Relaxed structures: LiAlO2

In LiAlO2, one Li atom in 8 was replaced by Zn or Cd. All runs used one cell of 32 atoms, in which the atoms and the lattice relaxed.

Zn substituting for Li in LiAlO2 (Pna21), 1 in 8, relaxed in PBEsol (VASP):
32
Lattice="-5.3168 0.0015 -4.9607 5.3149 -0.0009 -4.9587 0.0005 -6.3286 -4.9594" pbc="T T T"
O 0.328 -5.656 -13.082
Li -0.441 -3.942 -12.409
O 2.125 -5.393 -10.359
O -3.219 -5.345 -10.445
O -0.527 -4.094 -10.388
Al 0.42 -5.517 -9.885
Al -2.224 -3.952 -9.891
Al 3.078 -3.972 -9.882
Li 0.423 -2.385 -9.922
O 0.324 -5.674 -8.113
O -2.334 -3.838 -8.12
O 2.986 -3.812 -8.112
O 0.533 -2.249 -7.909
O -2.111 -0.942 -7.926
Li 2.221 -5.541 -7.504
Al -3.075 -2.369 -7.461
Al -0.4 -0.803 -7.46
Li -3.117 -5.514 -7.405
Li -0.449 -3.961 -7.444
Al 2.222 -2.389 -7.379
O -3.005 -2.534 -5.669
O -0.278 -0.666 -5.669
O 2.325 -2.508 -5.609
O 5 -0.667 -5.616
O -0.543 -4.096 -5.427
Li 0.448 -2.401 -4.963
Li 3.095 -0.785 -4.992
Al 0.401 -5.522 -4.936
Zn -2.234 -0.771 -4.937
O 0.532 -2.226 -2.953
O -2.135 -0.924 -2.842
Al -0.393 -0.798 -2.429

Cd substituting for Li in LiAlO2 (Pna21), 1 in 8, relaxed in PBEsol (VASP):
32
Lattice="-5.3327 -0.0026 -5.0075 5.3211 0.0086 -4.995 -0.0123 -6.3986 -4.9974" pbc="T T T"
O 0.305 -5.706 -13.221
Li -0.457 -3.978 -12.512
O -3.326 -5.264 -10.634
O -0.554 -4.178 -10.476
O 2.134 -5.461 -10.366
Al 0.414 -5.592 -9.96
Al -2.253 -3.995 -9.987
Li 0.405 -2.436 -10.007
Al 3.048 -4.008 -9.942
O 0.282 -5.751 -8.188
O -2.361 -3.899 -8.218
O 2.986 -3.801 -8.174
O 0.55 -2.274 -7.992
O -2.102 -0.989 -7.959
Li 2.201 -5.575 -7.595
Al -3.097 -2.425 -7.557
O 3.172 -0.908 -7.647
Al -0.37 -0.81 -7.556
Li -0.472 -4.008 -7.512
Li -3.137 -5.569 -7.412
Al 2.22 -2.402 -7.388
O -3.123 -2.708 -5.793
O -0.119 -0.673 -5.792
O 2.331 -2.527 -5.619
O 5.066 -0.654 -5.641
O -0.59 -4.127 -5.475
Li 3.105 -0.791 -5.069
Al 0.37 -5.542 -4.99
Li 0.449 -2.412 -5.004
Cd -2.277 -0.783 -4.969
O 0.522 -2.228 -2.993
Al -0.384 -0.803 -2.417
